Relaxed structures: SiCO4

Hydrostatic pressure was applied to SiCO4. The atoms and the lattice relaxed at each pressure.

SiCO4 (C2221), at 5 GPa, relaxed in PBE (GPAW):
{"group": "C222_1", "cell": {"a": 6.193, "b": 6.195, "c": 6.115}, "sites": [["C", "4b", 0, 0.3231, 0.75], ["O", "8c", 0.02, 0.2005, 0.9386], ["O", "8c", 0.1809, 0.4537, 0.7262], ["Si", "4a", 0.1845, 0, 0]]}

SiCO4 (C2221), at 10 GPa, relaxed in PBE (GPAW):
{"group": "C222_1", "cell": {"a": 6.084, "b": 6.092, "c": 5.971}, "sites": [["C", "4b", 0, 0.3302, 0.75], ["O", "8c", 0.0127, 0.2057, 0.9436], ["O", "8c", 0.1846, 0.4616, 0.7328], ["Si", "4a", 0.1788, 0, 0]]}

SiCO4 (C2221), at 15 GPa, relaxed in PBE (GPAW):
{"group": "C222_1", "cell": {"a": 5.995, "b": 6.015, "c": 5.86}, "sites": [["C", "4b", 0, 0.3353, 0.75], ["O", "8c", 0.0073, 0.2095, 0.9473], ["O", "8c", 0.1875, 0.4673, 0.7379], ["Si", "4a", 0.1746, 0, 0]]}
